Computed properties of IrMnTe4 (P2/m)

The starting structure is a calculated one from the Alexandria database (agm005742213).

Structure relaxed by r2SCAN+rVV10 in our DFT code. Also run on that structure: LDA (VASP) and N12 (VASP). Relaxed separately: rVV10 (our DFT code).

Computing times, on virtual CPUs of a shared AMD EPYC server
Method | k-points | One run
r2SCAN+rVV10 (our DFT code) | 7×10×6 | 1.8 min on 2 CPUs
r2SCAN+rVV10 (VASP) | 7×10×6 | not given
rVV10 (our DFT code) | 7×10×6 | 78 s on 2 CPUs
LDA (VASP) | 7×10×6 | not given
N12 (VASP) | 7×10×6 | not given
r2SCAN+SOC (VASP) | 7×10×6 | not given
r2SCAN+rVV10 (VASP, second run) | 7×10×6 | not given
HSE06 (our DFT code) | 6×8×5 | 73 s on 8 CPUs
PBEsol+DMFT (w2dynamics) | 10×6×6 | not given
One run is the wall time to compute the 6-atom cell from scratch, at fixed geometry with those k-points, plus any analysis of its bands, orbitals and charges, which differs between methods. DMFT's k-points and times are for primitive cells, which can have fewer atoms, and one run covers its bands and all the iterations of its loop.

r2SCAN+rVV10 tends to overstate a metal's moments. The formation energy's elemental references include antiferromagnetic fcc Mn. N12 is a nonseparable gradient functional of the Minnesota family, fitted to molecules and solids. The density of states is a broadened average over interpolated bands, and can be 20% or more from the value at the Fermi level itself. Bulk IrMnTe4 was computed with parallel spins. At its relaxed geometry under rVV10, the lower of two antiparallel starts ends within 15 meV per magnetic atom, so the true order is left open.

Formation energy (eV/atom): r2SCAN+rVV10 gives −0.342, rVV10 gives −0.172
Spin moment per atom (μB): r2SCAN+rVV10 gives 0.50, rVV10 gives 0.48, LDA gives 0.48, N12 gives 0.48
Volume per atom (Å³): r2SCAN+rVV10 gives 25.35, rVV10 gives 26.36
Bulk modulus (GPa): rVV10 gives 46
Density of states at E_F (states/eV per atom): r2SCAN+rVV10 gives 0.42, rVV10 gives 0.48, LDA gives 0.56, N12 gives 0.54
Shear modulus (GPa): rVV10 gives 19
Highest phonon at Γ (cm⁻¹): r2SCAN+rVV10 gives 228, rVV10 gives 211

It has no band gap in r2SCAN+rVV10. It has none in HSE06 either. r2SCAN-L in the program VASP has no result, as it failed a test of convergence. Dynamical mean-field theory (PBEsol+DMFT in w2dynamics; U = 6 eV and J = 0.76 eV on Mn d; a static U of 2 eV on Te p) describes the paramagnet at 600 K. Such results depend on U and J, and some true Mott insulators stay metals. The paramagnet is a metal whose carriers scatter strongly off the large moments of Mn, so no mass enhancement is given. It has unscreened d moments of up to 3.4 μB.

At 0 K, r2SCAN+rVV10 finds no imaginary vibration at the zone centre.

The crystal is monoclinic (P2/m). Its primitive cell in fractional coordinates:
a, b, c = 5.601, 3.974, 6.833 Å; α, β, γ = 90°, 90.44°, 90°
Mn 0 0 0
Te 0.2529 0 0.3468
Te 0.7471 0 0.6532
Te 0.2524 0.5 0.8309
Te 0.7476 0.5 0.1691
Ir 0 0.5 0.5